Relaxed structures: CeYCo4Si4

Biaxial strain was applied to CeYCo4Si4 in the (001) plane. Positive strain is tensile. Indices refer to the conventional cell of the ordered crystal (C2/m). On the tetragonal axes of the simpler crystal in which Y and Ce aren't told apart, (001) is of the type {101}. The atoms and the rest of the lattice relaxed, so that the only stress is the imposed one.

CeYCo4Si4 (C2/m), -2% biaxial strain in the (001) plane, relaxed in LDA (GPAW):
{"group": "C2/m", "cell": {"a": 10.153, "b": 3.761, "c": 7.773, "beta": 111.5}, "sites": [["Ce", "2c", 0, 0, 0.5], ["Co", "4i", 0.2471, 0.5, 0.6229], ["Co", "4i", 0.2486, 0.5, 0.1228], ["Si", "4i", 0.1284, 0.5, 0.8164], ["Si", "4i", 0.129, 0.5, 0.3126], ["Y", "2a", 0, 0, 0]]}

CeYCo4Si4 (C2/m), -1% biaxial strain in the (001) plane, relaxed in LDA (GPAW):
{"group": "C2/m", "cell": {"a": 10.257, "b": 3.799, "c": 7.719, "beta": 111.64}, "sites": [["Ce", "2c", 0, 0, 0.5], ["Co", "4i", 0.2485, 0.5, 0.6242], ["Co", "4i", 0.2497, 0.5, 0.124], ["Si", "4i", 0.1288, 0.5, 0.8163], ["Si", "4i", 0.1294, 0.5, 0.313], ["Y", "2a", 0, 0, 0]]}

CeYCo4Si4 (C2/m), +1% biaxial strain in the (001) plane, relaxed in LDA (GPAW):
{"group": "C2/m", "cell": {"a": 10.464, "b": 3.876, "c": 7.614, "beta": 111.86}, "sites": [["Ce", "2c", 0, 0, 0.5], ["Co", "4i", 0.248, 0, 0.8739], ["Co", "4i", 0.2489, 0, 0.3735], ["Si", "4i", 0.1297, 0.5, 0.816], ["Si", "4i", 0.1302, 0.5, 0.3135], ["Y", "2a", 0, 0, 0]]}

CeYCo4Si4 (C2/m), +2% biaxial strain in the (001) plane, relaxed in LDA (GPAW):
{"group": "C2/m", "cell": {"a": 10.568, "b": 3.914, "c": 7.563, "beta": 111.96}, "sites": [["Ce", "2c", 0, 0, 0.5], ["Co", "4i", 0.2468, 0, 0.8729], ["Co", "4i", 0.2477, 0, 0.3725], ["Si", "4i", 0.1301, 0.5, 0.8157], ["Si", "4i", 0.1307, 0.5, 0.3136], ["Y", "2a", 0, 0, 0]]}

CeYCo4Si4 (C2/m), +2% biaxial strain in the (001) plane, other dimensions held, relaxed in LDA (GPAW):
{"group": "C2/m", "cell": {"a": 10.568, "b": 3.914, "c": 7.687, "beta": 112.15}, "sites": [["Ce", "2c", 0, 0, 0.5], ["Co", "4i", 0.2481, 0, 0.8736], ["Co", "4i", 0.2487, 0, 0.3732], ["Si", "4i", 0.131, 0.5, 0.8162], ["Si", "4i", 0.1313, 0.5, 0.3141], ["Y", "2a", 0, 0, 0]]}
